Relaxed structures: Ti2Pd

In Ti2Pd, every Pd atom was replaced by Ni or Pt. Each began in the structure of Ti2Pd, and the atoms and the lattice relaxed within its symmetry.

Ti2Ni (I4/mmm), held on the lattice of Ti2Pd, relaxed in r2SCAN (our DFT code):
{"group": "I4/mmm", "cell": {"a": 3.101, "c": 9.937}, "sites": [["Ni", "2a", 0, 0, 0], ["Ti", "4e", 0, 0, 0.3432]]}

Ti2Ni (I4/mmm), held on the lattice of Ti2Pd, relaxed in PBEsol (our DFT code):
{"group": "I4/mmm", "cell": {"a": 3.086, "c": 9.793}, "sites": [["Ni", "2a", 0, 0, 0], ["Ti", "4e", 0, 0, 0.3431]]}

Ti2Ni (I4/mmm), held on the lattice of Ti2Pd, relaxed in LDA (VASP):
{"group": "I4/mmm", "cell": {"a": 3.06, "c": 9.659}, "sites": [["Ni", "2a", 0, 0, 0], ["Ti", "4e", 0, 0, 0.3432]]}

Ti2Ni (I4/mmm), held on the lattice of Ti2Pd, relaxed in HSE06 (our DFT code):
{"group": "I4/mmm", "cell": {"a": 3.066, "c": 10.128}, "sites": [["Ni", "2a", 0, 0, 0], ["Ti", "4e", 0, 0, 0.342]]}
